Relaxed structures: VPt4

Films of VPt4 were cut with (100), (110) or (101) faces. Each has the bulk's composition, and bare surfaces. Indices refer to the conventional cell of the ordered crystal (I4/m). On the cubic axes of the simpler crystal in which V and Pt aren't told apart, (100) is of the type {310}, (110) is of the type {210} and (101) is of the type {531}. The in-plane lattice was held at the bulk's, and all atoms relaxed.

The (100) surface of VPt4 (I4/m), 9.2 Å film, relaxed in r2SCAN:
15
Lattice="3.8591 0 0 0 6.1857 0 0 0 21.6704" pbc="T T F"
Pt 1.93 0.574 6.64
Pt 0 4.781 7.177
V 1.93 3.095 7.859
Pt 0 1.296 8.26
Pt 1.93 5.528 9.072
Pt 0 3.696 9.567
Pt 1.93 1.803 10.152
V 0 0 10.835
Pt 1.93 4.383 11.519
Pt 0 2.49 12.104
Pt 1.93 0.657 12.599
Pt 0 4.89 13.41
V 1.93 3.09 13.812
Pt 0 1.405 14.494
Pt 1.93 5.612 15.03

The (100) surface of VPt4 (I4/m), 9.2 Å film, relaxed in PBEsol:
15
Lattice="3.8455 0 0 0 6.146 0 0 0 21.6704" pbc="T T F"
Pt 1.923 0.58 6.668
Pt 0 4.787 7.202
V 1.923 3.078 7.868
Pt 0 1.286 8.29
Pt 1.923 5.499 9.078
Pt 0 3.677 9.569
Pt 1.923 1.801 10.164
V 0 0 10.835
Pt 1.923 4.345 11.506
Pt 0 2.469 12.102
Pt 1.923 0.647 12.592
Pt 0 4.86 13.381
V 1.923 3.068 13.802
Pt 0 1.359 14.468
Pt 1.923 5.566 15.002

The (101) surface of VPt4 (I4/m), 9.8 Å film, relaxed in r2SCAN:
15
Lattice="4.7807 0.0019 0 -0.7807 4.7165 0 0 0 22.1117" pbc="T T F"
Pt 2.389 3.778 6.59
Pt 0.752 0.162 7.176
V 3.22 1.29 7.926
Pt 0.776 2.528 8.307
Pt 3.169 3.684 9.129
Pt 1.661 0.279 9.759
Pt 4.049 1.476 10.366
V 1.651 2.655 11.056
Pt 4.034 3.836 11.746
Pt 2.422 0.314 12.353
Pt 0.134 1.625 12.983
Pt 2.527 2.782 13.805
V 0.082 4.02 14.186
Pt 3.331 0.431 14.936
Pt 0.913 1.532 15.522

The (101) surface of VPt4 (I4/m), 9.8 Å film, relaxed in PBEsol:
15
Lattice="4.7522 0 0 -0.778 4.6881 0 0 0 22.1117" pbc="T T F"
Pt 2.401 3.727 6.615
Pt 0.777 0.153 7.192
V 3.193 1.285 7.918
Pt 0.786 2.506 8.338
Pt 3.164 3.671 9.138
Pt 1.652 0.273 9.764
Pt 4.017 1.465 10.372
V 1.64 2.638 11.056
Pt 4.016 3.811 11.739
Pt 2.407 0.315 12.348
Pt 0.117 1.605 12.974
Pt 2.495 2.77 13.774
V 0.088 3.991 14.194
Pt 3.281 0.435 14.92
Pt 0.88 1.549 15.497
